Relaxed structures: K2SrCd2Te4

In K2SrCd2Te4, every Sr atom was replaced by Ca, Ba or Pb. Each began in the structure of K2SrCd2Te4, and the atoms and the lattice relaxed within its symmetry.

K2CaCd2Te4 (C2/m), relaxed in PBEsol (GPAW):
{"group": "C2/m", "cell": {"a": 16.833, "b": 4.492, "c": 8.449, "beta": 109.34}, "sites": [["Ca", "2a", 0, 0, 0], ["Cd", "4i", 0.1707, 0.5, 0.9798], ["K", "4i", 0.1221, 0, 0.5583], ["Te", "4i", 0.0115, 0.5, 0.7491], ["Te", "4i", 0.2068, 0, 0.1999]]}

K2BaCd2Te4 (C2/m), relaxed in PBEsol (GPAW):
{"group": "C2/m", "cell": {"a": 17.902, "b": 4.612, "c": 9.037, "beta": 114.77}, "sites": [["Ba", "2a", 0, 0, 0], ["Cd", "4i", 0.1715, 0.5, 0.9751], ["K", "4i", 0.1173, 0, 0.5745], ["Te", "4i", 0.0132, 0.5, 0.7341], ["Te", "4i", 0.2169, 0, 0.186]]}

K2BaCd2Te4 (C2/m), relaxed in r2SCAN (VASP):
{"group": "C2/m", "cell": {"a": 18.269, "b": 4.687, "c": 9.252, "beta": 115.78}, "sites": [["Ba", "2a", 0, 0, 0], ["Cd", "4i", 0.1714, 0.5, 0.974], ["K", "4i", 0.1162, 0, 0.5749], ["Te", "4i", 0.0119, 0.5, 0.737], ["Te", "4i", 0.2182, 0, 0.1839]]}

K2PbCd2Te4 (C2/m), relaxed in PBEsol (GPAW):
{"group": "C2/m", "cell": {"a": 16.908, "b": 4.557, "c": 8.471, "beta": 109.64}, "sites": [["Cd", "4i", 0.1711, 0.5, 0.9807], ["K", "4i", 0.1245, 0, 0.5547], ["Pb", "2a", 0, 0, 0], ["Te", "4i", 0.0144, 0.5, 0.7404], ["Te", "4i", 0.2058, 0, 0.1971]]}

K2PbCd2Te4 (C2/m), relaxed in r2SCAN (VASP):
{"group": "C2/m", "cell": {"a": 17.265, "b": 4.625, "c": 8.641, "beta": 110.14}, "sites": [["Cd", "4i", 0.1711, 0.5, 0.9819], ["K", "4i", 0.1233, 0, 0.5507], ["Pb", "2a", 0, 0, 0], ["Te", "4i", 0.0152, 0.5, 0.7439], ["Te", "4i", 0.2077, 0, 0.1966]]}

K2CaCd2Te4 (C2/m), held on the lattice of K2SrCd2Te4, relaxed in HSE06 (VASP):
{"group": "C2/m", "cell": {"a": 17.609, "b": 4.634, "c": 8.742, "beta": 110.24}, "sites": [["Ca", "2a", 0, 0, 0], ["Cd", "4i", 0.1711, 0.5, 0.9798], ["K", "4i", 0.1198, 0, 0.5537], ["Te", "4i", 0.0139, 0.5, 0.7573], ["Te", "4i", 0.2084, 0, 0.1912]]}

K2CaCd2Te4 (C2/m), held on the lattice of K2SrCd2Te4, relaxed in PBEsol (GPAW):
{"group": "C2/m", "cell": {"a": 17.193, "b": 4.558, "c": 8.543, "beta": 109.59}, "sites": [["Ca", "2a", 0, 0, 0], ["Cd", "4i", 0.1707, 0.5, 0.9793], ["K", "4i", 0.121, 0, 0.5579], ["Te", "4i", 0.0129, 0.5, 0.7526], ["Te", "4i", 0.207, 0, 0.1944]]}

K2CaCd2Te4 (C2/m), held on the lattice of K2SrCd2Te4, relaxed in r2SCAN (VASP):
{"group": "C2/m", "cell": {"a": 17.542, "b": 4.631, "c": 8.724, "beta": 110.43}, "sites": [["Ca", "2a", 0, 0, 0], ["Cd", "4i", 0.171, 0.5, 0.9797], ["K", "4i", 0.1204, 0, 0.5552], ["Te", "4i", 0.013, 0.5, 0.7557], ["Te", "4i", 0.2087, 0, 0.1933]]}
